Relaxed structures: LaNbN2Br2

In LaNbN2Br2, every Nb atom was replaced by V, Sb or Bi. Each began in the structure of LaNbN2Br2, and the atoms and the lattice relaxed within its symmetry.

LaVN2Br2 (Pmm2), held on the lattice of LaNbN2Br2, relaxed in PBE+D3(BJ) (VASP):
{"group": "Pmm2", "cell": {"a": 3.679, "b": 4.03, "c": 9.127}, "sites": [["Br", "1a", 0, 0, 0.3687], ["Br", "1d", 0.5, 0.5, 0.6928], ["La", "1c", 0.5, 0, 0.1151], ["N", "1a", 0, 0, 0.9334], ["N", "1d", 0.5, 0.5, 0.9892], ["V", "1b", 0, 0.5, 0.9008]]}
